Relaxed structures: ScF3

In ScF3, every F atom was replaced by Cl or Br. Each began in the structure of ScF3, and the atoms and the lattice relaxed within its symmetry.

ScF3 (Pm-3m), relaxed in AM05 (ABINIT):
{"group": "Pm-3m", "cell": {"a": 4.038}, "sites": [["F", "3d", 0, 0, 0.5], ["Sc", "1a", 0, 0, 0]]}

ScF3 (Pm-3m), relaxed in MS2 (VASP):
{"group": "Pm-3m", "cell": {"a": 4.052}, "sites": [["F", "3d", 0, 0, 0.5], ["Sc", "1a", 0, 0, 0]]}

ScCl3 (Pm-3m), unstable to distortion according to a learned potential, relaxed in r2SCAN (VASP):
{"group": "Pm-3m", "cell": {"a": 4.968}, "sites": [["Cl", "3d", 0, 0, 0.5], ["Sc", "1a", 0, 0, 0]]}

ScCl3 (Pm-3m), unstable to distortion according to a learned potential, relaxed in PBEsol (GPAW):
{"group": "Pm-3m", "cell": {"a": 4.92}, "sites": [["Cl", "3d", 0, 0, 0.5], ["Sc", "1a", 0, 0, 0]]}

ScCl3 (Pm-3m), unstable to distortion according to a learned potential, relaxed in MS2 (VASP):
{"group": "Pm-3m", "cell": {"a": 4.972}, "sites": [["Cl", "3d", 0, 0, 0.5], ["Sc", "1a", 0, 0, 0]]}

ScCl3 (Pm-3m), unstable to distortion according to a learned potential, relaxed in AM05 (SIESTA):
{"group": "Pm-3m", "cell": {"a": 4.944}, "sites": [["Cl", "3d", 0, 0, 0.5], ["Sc", "1a", 0, 0, 0]]}

ScBr3 (Pm-3m), unstable to distortion according to a learned potential, relaxed in r2SCAN (VASP):
{"group": "Pm-3m", "cell": {"a": 5.281}, "sites": [["Br", "3d", 0, 0, 0.5], ["Sc", "1a", 0, 0, 0]]}

ScBr3 (Pm-3m), unstable to distortion according to a learned potential, relaxed in PBEsol (GPAW):
{"group": "Pm-3m", "cell": {"a": 5.227}, "sites": [["Br", "3d", 0, 0, 0.5], ["Sc", "1a", 0, 0, 0]]}

ScBr3 (Pm-3m), unstable to distortion according to a learned potential, relaxed in PBE (Quantum ESPRESSO):
{"group": "Pm-3m", "cell": {"a": 5.302}, "sites": [["Br", "3d", 0, 0, 0.5], ["Sc", "1a", 0, 0, 0]]}

ScBr3 (Pm-3m), unstable to distortion according to a learned potential, relaxed in MS2 (VASP):
{"group": "Pm-3m", "cell": {"a": 5.28}, "sites": [["Br", "3d", 0, 0, 0.5], ["Sc", "1a", 0, 0, 0]]}

ScBr3 (Pm-3m), unstable to distortion according to a learned potential, relaxed in AM05 (SIESTA):
{"group": "Pm-3m", "cell": {"a": 5.256}, "sites": [["Br", "3d", 0, 0, 0.5], ["Sc", "1a", 0, 0, 0]]}
